Crystal record: FeCoPtNi5 (Pmm2)

The starting structure is that of Ni3Fe (Pm-3m), with 1/2 of the Fe replaced by Pt and 1/6 of the Ni replaced by Co in one ordered arrangement.

Method
We optimised the atoms and lattice with plane-wave PBEsol in our DFT code, keeping the symmetry. We then ran the hybrid HSE06 (our DFT code) and r2SCAN (VASP) on the result. For comparison we relaxed it with the machine-learned potential PET-OMat-S.

Computing times, on virtual CPUs of a shared AMD EPYC server
Method | k-points | One run
PBEsol (our DFT code) | 10×10×5 | 3 min on 1 CPU
r2SCAN (VASP) | 10×10×5 | not given
TM (VASP) | 10×10×5 | not given
HSE06 (our DFT code) | 8×8×4 | 6.1 min on 8 CPUs
HSEsol (our DFT code) | 8×8×4 | 6.3 min on 8 CPUs
PET-OMat-S | n/a | under 1 s on 1 CPU
PBEsol+DMFT (w2dynamics) | 10×10×6 | not given
One run is the wall time to compute the 8-atom cell from scratch, at fixed geometry with those k-points, plus any analysis of its bands, orbitals and charges, which differs between methods. DMFT's k-points and times are for primitive cells, which can have fewer atoms, and one run covers its bands and all the iterations of its loop.

HSE06 tends to make a metal's bands too wide and its moments too large, so a GGA is often nearer to measurement. The density of states is a broadened average over interpolated bands, and can be 20% or more from the value at the Fermi level itself. Bulk FeCoPtNi5 was computed with parallel spins. At its relaxed geometry under PBEsol, one antiparallel start ends about 15 meV per magnetic atom higher, and no other order was tried.

Structure
The crystal is orthorhombic (Pmm2). Its primitive cell in extended XYZ format, in Å:
8
Lattice="3.543 0 0 0 3.5701 0 0 0 7.0552" pbc="T T T"
Fe 0 0 3.521
Co 1.772 0 1.836
Ni 1.772 1.785 0.01
Ni 0 1.785 1.834
Ni 1.772 1.785 3.522
Ni 1.772 0 5.212
Ni 0 1.785 5.222
Pt 0 0 0.007

Stability
At 0 K, PET-OMat-S finds no imaginary vibration in a supercell of 32 atoms.

Properties
Property | Method and value
Formation energy (eV/atom) | PBEsol gives −0.057, PET-OMat-S gives −0.066
Spin moment per atom (μB) | PBEsol gives 1.01, HSE06 gives 1.22, r2SCAN gives 1.10
Volume per atom (Å³) | PBEsol gives 11.16, PET-OMat-S gives 11.58
Bulk modulus (GPa) | PET-OMat-S gives 192
Density of states at E_F (states/eV per atom) | PBEsol gives 1.11, HSE06 gives 0.29, r2SCAN gives 0.80

It has no band gap in PBEsol. It has none in HSE06 or HSEsol either. Dynamical mean-field theory (PBEsol+DMFT in w2dynamics; U = 7.3 eV and J = 0.88 eV on Co d; U = 6.6 eV and J = 0.82 eV on Fe d; U = 8.5 eV and J = 0.93 eV on Ni d) describes the paramagnet at 600 K. Such results depend on U and J. The paramagnet is a metal whose carriers scatter off the localised d electrons of Fe, so no mass enhancement is given. It has unscreened d moments of up to 2.4 μB.